Orthorhombic MnFeCo2Ge2 from first principles

This crystal was modelled from MnCoGe (Pnma) by making a 1 + 1 superlattice of Mn and Fe (010) planes.

We optimised the atoms and lattice with plane-wave r2SCAN in VASP, keeping the symmetry. For comparison we relaxed it with PBEsol (VASP) and the machine-learned potential MACE-MPA-0.

Computing times, on virtual CPUs of a shared Intel Xeon server
Method | k-points | One run
r2SCAN (VASP) | 8×5×4 | not given
PBEsol (VASP) | 8×5×4 | not given
v2-sregTM (VASP) | 8×5×4 | not given
r2SCAN (VASP, second run) | 8×5×4 | not given
MACE-MPA-0 | n/a | under 1 s on 1 CPU
PBEsol+DMFT (w2dynamics) | 10×6×6 | 12 min on 16 CPUs
One run is the wall time to compute the 12-atom cell from scratch, at fixed geometry with those k-points, plus any analysis of its bands, orbitals and charges, which differs between methods. DMFT's k-points and times are for primitive cells, which can have fewer atoms, and one run covers its bands and all the iterations of its loop.

r2SCAN tends to overstate a metal's moments. The formation energy's elemental references include antiferromagnetic fcc Mn. Optical values are for the mean permittivity over polarisations, from direct transitions, broadened by 0.1 eV or more, and lack excitons, local fields and phonons. They have a k-mesh of their own (12×8×6), which can leave them a few per cent off. Free electrons have Gaussian fillings of 0.2 eV here, and an assumed damping of 0.1 eV. In tests on known metals, the reflectance of orange or red light was typically 5 points off, but up to 30 in coloured ones such as copper and gold. The spins were started parallel, and another order may lie lower.

The crystal is orthorhombic (Pmc21). Its primitive cell in POSCAR format:
MnFeCo2Ge2
1.0
0 0 -3.859
0 -5.6839 0
-6.9071 0 0
Fe Mn Co Ge
2 2 4 4
Direct
0.75 0.4823 0.3153
0.75 0.9823 0.1847
0.25 0.5245 0.6972
0.25 0.0245 0.8028
0.75 0.3304 0.9476
0.25 0.6592 0.0543
0.25 0.1592 0.4457
0.75 0.8304 0.5524
0.75 0.2413 0.6126
0.25 0.7624 0.374
0.25 0.2624 0.126
0.75 0.7413 0.8874

At 0 K, MACE-MPA-0 finds no imaginary vibration in a supercell of 48 atoms.

Property | r2SCAN | PBEsol | MACE-MPA-0
Formation energy (eV/atom) | −0.124 | −0.185 | −0.165
Spin moment per atom (μB) | 1.21 | 0.99 | n/a
Volume per atom (Å³) | 12.63 | 12.01 | 12.81
Reflectance at 589 nm (%) | 55.8 | 57.5 | n/a
Refractive index at 589 nm | 3.25 | 2.98 | n/a

It has no band gap in r2SCAN, and the states at the Fermi level are mainly Co d and Fe d. LDA in the program GPAW has no result, as it didn't converge within the allowed steps. Dynamical mean-field theory (PBEsol+DMFT in w2dynamics; U = 7.3 eV and J = 0.88 eV on Co d; U = 6.6 eV and J = 0.82 eV on Fe d; U = 6 eV and J = 0.76 eV on Mn d) describes the paramagnet at 600 K. Such results depend on U and J. The paramagnet is a metal whose carriers scatter off the localised d electrons of Mn, so no mass enhancement is given. It has unscreened d moments of up to 3.2 μB.